Relaxed structures: PtCu3

Biaxial strain was applied to PtCu3 in the (001) plane. Positive strain is tensile. The atoms and the rest of the lattice relaxed, so that the only stress is the imposed one.

PtCu3 (P4/nmm), -2.4% biaxial strain in the (001) plane, relaxed in r2SCAN (VASP):
{"group": "P4/nmm", "origin": 2, "cell": {"a": 2.658, "c": 14.09}, "sites": [["Cu", "2c", 0.25, 0.25, 0.2066], ["Cu", "2c", 0.25, 0.25, 0.4413], ["Cu", "2c", 0.25, 0.25, 0.6759], ["Pt", "2c", 0.25, 0.25, 0.9247]]}

PtCu3 (P4/nmm), -2.4% biaxial strain in the (001) plane, relaxed in PBEsol (VASP):
{"group": "P4/nmm", "origin": 2, "cell": {"a": 2.632, "c": 14.162}, "sites": [["Cu", "2c", 0.25, 0.25, 0.2054], ["Cu", "2c", 0.25, 0.25, 0.441], ["Cu", "2c", 0.25, 0.25, 0.6767], ["Pt", "2c", 0.25, 0.25, 0.9258]]}

PtCu3 (P4/nmm), -1.2% biaxial strain in the (001) plane, relaxed in r2SCAN (VASP):
{"group": "P4/nmm", "origin": 2, "cell": {"a": 2.691, "c": 13.783}, "sites": [["Cu", "2c", 0.25, 0.25, 0.2076], ["Cu", "2c", 0.25, 0.25, 0.4414], ["Cu", "2c", 0.25, 0.25, 0.6753], ["Pt", "2c", 0.25, 0.25, 0.924]]}

PtCu3 (P4/nmm), -1.2% biaxial strain in the (001) plane, relaxed in PBEsol (VASP):
{"group": "P4/nmm", "origin": 2, "cell": {"a": 2.664, "c": 13.87}, "sites": [["Cu", "2c", 0.25, 0.25, 0.2064], ["Cu", "2c", 0.25, 0.25, 0.4411], ["Cu", "2c", 0.25, 0.25, 0.6761], ["Pt", "2c", 0.25, 0.25, 0.9251]]}

PtCu3 (P4/nmm), +1.2% biaxial strain in the (001) plane, relaxed in r2SCAN (VASP):
{"group": "P4/nmm", "origin": 2, "cell": {"a": 2.756, "c": 13.205}, "sites": [["Cu", "2c", 0.25, 0.25, 0.2097], ["Cu", "2c", 0.25, 0.25, 0.4416], ["Cu", "2c", 0.25, 0.25, 0.6744], ["Pt", "2c", 0.25, 0.25, 0.9225]]}

PtCu3 (P4/nmm), +1.2% biaxial strain in the (001) plane, relaxed in PBEsol (VASP):
{"group": "P4/nmm", "origin": 2, "cell": {"a": 2.729, "c": 13.285}, "sites": [["Cu", "2c", 0.25, 0.25, 0.2084], ["Cu", "2c", 0.25, 0.25, 0.4414], ["Cu", "2c", 0.25, 0.25, 0.6751], ["Pt", "2c", 0.25, 0.25, 0.9238]]}

PtCu3 (P4/nmm), +2.4% biaxial strain in the (001) plane, relaxed in r2SCAN (VASP) (doubtful):
{"group": "P4/nmm", "origin": 2, "cell": {"a": 2.789, "c": 12.872}, "sites": [["Cu", "2c", 0.25, 0.25, 0.2115], ["Cu", "2c", 0.25, 0.25, 0.4421], ["Cu", "2c", 0.25, 0.25, 0.673], ["Pt", "2c", 0.25, 0.25, 0.9215]]}

PtCu3 (P4/nmm), +2.4% biaxial strain in the (001) plane, relaxed in PBEsol (VASP):
{"group": "P4/nmm", "origin": 2, "cell": {"a": 2.761, "c": 12.973}, "sites": [["Cu", "2c", 0.25, 0.25, 0.2096], ["Cu", "2c", 0.25, 0.25, 0.4416], ["Cu", "2c", 0.25, 0.25, 0.6743], ["Pt", "2c", 0.25, 0.25, 0.9229]]}

PtCu3 (P4/nmm), +2.4% biaxial strain in the (001) plane, other dimensions held, relaxed in r2SCAN (VASP):
{"group": "P4/nmm", "origin": 2, "cell": {"a": 2.789, "c": 13.499}, "sites": [["Cu", "2c", 0.25, 0.25, 0.2073], ["Cu", "2c", 0.25, 0.25, 0.441], ["Cu", "2c", 0.25, 0.25, 0.6758], ["Pt", "2c", 0.25, 0.25, 0.9235]]}

PtCu3 (P4/nmm), +2.4% biaxial strain in the (001) plane, other dimensions held, relaxed in PBEsol (VASP):
{"group": "P4/nmm", "origin": 2, "cell": {"a": 2.761, "c": 13.58}, "sites": [["Cu", "2c", 0.25, 0.25, 0.2059], ["Cu", "2c", 0.25, 0.25, 0.4408], ["Cu", "2c", 0.25, 0.25, 0.6766], ["Pt", "2c", 0.25, 0.25, 0.9249]]}
